Cr2Hf2C3 (R3m)

The starting structure is that of Nb4C3 (R-3m), with Nb replaced by equal parts of Hf and Cr in one ordered arrangement.

Method
We optimised the atoms and lattice with plane-wave PBEsol in our DFT code, keeping the symmetry. We then ran r2SCAN (VASP) and rev-vdW-DF2 (VASP) on the result. For comparison we relaxed it with the machine-learned potential SevenNet-l3i5.

Computing times, on virtual CPUs of a shared AMD EPYC server
Method | k-points | One run
PBEsol (our DFT code) | 14×14×14 | 2.6 min on 12 CPUs
rev-vdW-DF2 (VASP) | 14×14×14 | not given
r2SCAN (VASP) | 14×14×14 | not given
r2SCAN (our DFT code) | 14×14×14 | 2 min on 6 CPUs
SevenNet-l3i5 | n/a | under 1 s on 1 CPU
PBEsol+DMFT (w2dynamics) | 12×12×12 | not given
One run is the wall time to compute the 7-atom cell from scratch, at fixed geometry with those k-points, plus any analysis of its bands, orbitals and charges, which differs between methods. DMFT's k-points and times are for primitive cells, which can have fewer atoms, and one run covers its bands and all the iterations of its loop.

The formation energy's elemental references include diamond-cubic C. The density of states is a broadened average over interpolated bands, and can be 20% or more from the value at the Fermi level itself. Bulk Cr2Hf2C3 was computed with parallel spins. At its relaxed geometry under PBEsol, one antiparallel start ends within 15 meV per magnetic atom, so the true order is left open.

Structure
The crystal is trigonal (R3m). Its primitive cell in JSON:
{"lattice_angstrom": [[-3.1486, 0.0, 0.0], [1.5743, -2.7267, 0.0], [1.5743, 0.9089, 9.1642]], "species": ["C", "C", "C", "Cr", "Cr", "Hf", "Hf"], "fractional": [[0.4879, 0.244, 0.7319], [0.0224, 0.0112, 0.0336], [0.5213, 0.7606, 0.2819], [0.7574, 0.3787, 0.1362], [0.2266, 0.1133, 0.3399], [0.2552, 0.6276, 0.8829], [0.7291, 0.8646, 0.5937]]}

Properties
Property | Method and value
Formation energy (eV/atom) | SevenNet-l3i5 gives −0.444
Bulk modulus (GPa) | SevenNet-l3i5 gives 226
Density of states within 0.4 eV of E_F (states/eV per atom) | r2SCAN gives 0.58, rev-vdW-DF2 gives 0.53

r2SCAN in our DFT code disagrees on the density of states within 0.4 eV of E_F, giving 0.21 states/eV per atom.

Stability
At 0 K, r2SCAN in our DFT code finds no imaginary vibration at the zone centre.